Relaxed structures: Sc2Ru3Al

Films of Sc2Ru3Al with (100) faces were cut to different thicknesses. Each has the bulk's composition, and bare surfaces. Indices refer to the conventional cell of the ordered crystal (Cmmm). On the cubic axes of the simpler crystal in which Al and Sc aren't told apart, (100) is of the type {110}. The in-plane lattice was held at the bulk's, and all atoms relaxed.

Sc2Ru3Al (Cmmm), relaxed in PBEsol:
{"group": "Cmmm", "cell": {"a": 4.332, "b": 13.144, "c": 3.156}, "sites": [["Al", "2a", 0, 0, 0], ["Ru", "2c", 0, 0.5, 0.5], ["Ru", "4j", 0, 0.1609, 0.5], ["Sc", "4i", 0, 0.3369, 0]]}

The (100) surface of Sc2Ru3Al (Cmmm), 4.3 Å film, relaxed in r2SCAN:
12
Lattice="13.2383 0 0 0 3.1742 0 0 0 15.1659" pbc="T T F"
Ru 0 1.587 5.935
Sc 2.166 0 5.955
Sc 11.073 0 5.955
Al 6.619 0 7.216
Ru 4.482 1.587 7.177
Ru 8.756 1.587 7.177
Al 0 0 7.95
Ru 2.137 1.587 7.989
Ru 11.101 1.587 7.989
Sc 4.453 0 9.211
Sc 8.785 0 9.211
Ru 6.619 1.587 9.231

The (100) surface of Sc2Ru3Al (Cmmm), 4.3 Å film, relaxed in PBEsol:
12
Lattice="13.1443 0 0 0 3.1555 0 0 0 15.1659" pbc="T T F"
Sc 2.152 0 5.987
Sc 10.992 0 5.987
Ru 0 1.578 6.012
Al 6.572 0 7.126
Ru 4.456 1.578 7.153
Ru 8.688 1.578 7.153
Al 0 0 8.039
Ru 2.116 1.578 8.013
Ru 11.028 1.578 8.013
Sc 4.42 0 9.179
Sc 8.724 0 9.179
Ru 6.572 1.578 9.154

The (100) surface of Sc2Ru3Al (Cmmm), 6.5 Å film, relaxed in r2SCAN:
18
Lattice="13.2383 0 0 0 3.1742 0 0 0 17.3318" pbc="T T F"
Sc 2.192 0 6.486
Sc 11.046 0 6.486
Ru 4.543 1.587 6.5
Ru 8.695 1.587 6.5
Al 6.619 0 6.584
Ru 0 1.587 6.574
Al 0 0 8.666
Sc 4.45 0 8.666
Sc 8.789 0 8.666
Ru 2.136 1.587 8.666
Ru 6.619 1.587 8.666
Ru 11.102 1.587 8.666
Al 6.619 0 10.748
Sc 2.192 0 10.846
Sc 11.046 0 10.846
Ru 0 1.587 10.757
Ru 4.543 1.587 10.831
Ru 8.695 1.587 10.831

The (100) surface of Sc2Ru3Al (Cmmm), 6.5 Å film, relaxed in PBEsol:
18
Lattice="13.1443 0 0 0 3.1555 0 0 0 17.3318" pbc="T T F"
Sc 2.184 0 6.48
Sc 10.961 0 6.48
Ru 4.495 1.578 6.531
Ru 8.65 1.578 6.531
Al 6.572 0 6.565
Ru 0 1.578 6.608
Al 0 0 8.666
Sc 4.418 0 8.666
Sc 8.726 0 8.666
Ru 2.132 1.578 8.666
Ru 6.572 1.578 8.666
Ru 11.013 1.578 8.666
Ru 0 1.578 10.723
Al 6.572 0 10.767
Ru 4.495 1.578 10.801
Ru 8.65 1.578 10.801
Sc 2.184 0 10.851
Sc 10.961 0 10.851

The (100) surface of Sc2Ru3Al (Cmmm), 8.7 Å film, relaxed in r2SCAN:
24
Lattice="13.2383 0 0 0 3.1742 0 0 0 19.4977" pbc="T T F"
Sc 2.214 0 6.448
Sc 11.024 0 6.448
Ru 0 1.587 6.51
Ru 4.56 1.587 6.497
Ru 8.678 1.587 6.497
Al 6.619 0 6.681
Al 0 0 8.614
Ru 2.136 1.587 8.589
Ru 11.103 1.587 8.589
Sc 4.457 0 8.672
Sc 8.781 0 8.672
Ru 6.619 1.587 8.785
Ru 0 1.587 10.713
Sc 2.162 0 10.826
Sc 11.076 0 10.826
Al 6.619 0 10.883
Ru 4.484 1.587 10.909
Ru 8.755 1.587 10.909
Al 0 0 12.817
Sc 4.405 0 13.05
Sc 8.833 0 13.05
Ru 2.059 1.587 13.001
Ru 6.619 1.587 12.988
Ru 11.179 1.587 13.001

The (100) surface of Sc2Ru3Al (Cmmm), 8.7 Å film, relaxed in PBEsol:
24
Lattice="13.1443 0 0 0 3.1555 0 0 0 19.4977" pbc="T T F"
Sc 2.211 0 6.438
Sc 10.934 0 6.438
Ru 0 1.578 6.558
Ru 4.504 1.578 6.55
Ru 8.64 1.578 6.55
Al 6.572 0 6.671
Al 0 0 8.627
Ru 2.128 1.578 8.583
Ru 11.017 1.578 8.583
Sc 4.424 0 8.693
Sc 8.721 0 8.693
Ru 6.572 1.578 8.79
Ru 0 1.578 10.707
Sc 2.148 0 10.805
Sc 10.996 0 10.805
Al 6.572 0 10.871
Ru 4.444 1.578 10.915
Ru 8.7 1.578 10.915
Al 0 0 12.827
Ru 2.068 1.578 12.948
Ru 6.572 1.578 12.939
Ru 11.076 1.578 12.948
Sc 4.361 0 13.059
Sc 8.783 0 13.059

The (100) surface of Sc2Ru3Al (Cmmm), 10.8 Å film, relaxed in r2SCAN:
30
Lattice="13.2383 0 0 0 3.1742 0 0 0 21.6636" pbc="T T F"
Sc 2.189 0 6.43
Sc 11.049 0 6.43
Ru 0 1.587 6.533
Ru 4.546 1.587 6.481
Ru 8.692 1.587 6.481
Al 6.619 0 6.649
Sc 4.435 0 8.648
Sc 8.804 0 8.648
Ru 2.118 1.587 8.587
Ru 11.121 1.587 8.587
Al 0 0 8.672
Ru 6.619 1.587 8.738
Sc 2.147 0 10.832
Al 6.619 0 10.832
Sc 11.092 0 10.832
Ru 0 1.587 10.832
Ru 4.472 1.587 10.832
Ru 8.766 1.587 10.832
Ru 6.619 1.587 12.925
Al 0 0 12.992
Sc 4.435 0 13.016
Sc 8.804 0 13.016
Ru 2.118 1.587 13.077
Ru 11.121 1.587 13.077
Al 6.619 0 15.014
Ru 0 1.587 15.13
Sc 2.189 0 15.234
Sc 11.049 0 15.234
Ru 4.546 1.587 15.183
Ru 8.692 1.587 15.183

The (100) surface of Sc2Ru3Al (Cmmm), 10.8 Å film, relaxed in PBEsol:
30
Lattice="13.1443 0 0 0 3.1555 0 0 0 21.6636" pbc="T T F"
Sc 2.184 0 6.435
Sc 10.96 0 6.435
Ru 4.489 1.578 6.529
Ru 8.655 1.578 6.529
Al 6.572 0 6.646
Ru 0 1.578 6.605
Ru 2.115 1.578 8.598
Ru 11.029 1.578 8.598
Al 0 0 8.7
Sc 4.401 0 8.663
Sc 8.743 0 8.663
Ru 6.572 1.578 8.748
Sc 2.139 0 10.832
Al 6.572 0 10.832
Sc 11.005 0 10.832
Ru 0 1.578 10.832
Ru 4.442 1.578 10.832
Ru 8.702 1.578 10.832
Ru 6.572 1.578 12.915
Al 0 0 12.964
Sc 4.401 0 13.001
Sc 8.743 0 13.001
Ru 2.115 1.578 13.065
Ru 11.029 1.578 13.065
Al 6.572 0 15.018
Ru 0 1.578 15.058
Ru 4.489 1.578 15.134
Ru 8.655 1.578 15.134
Sc 2.184 0 15.228
Sc 10.96 0 15.228
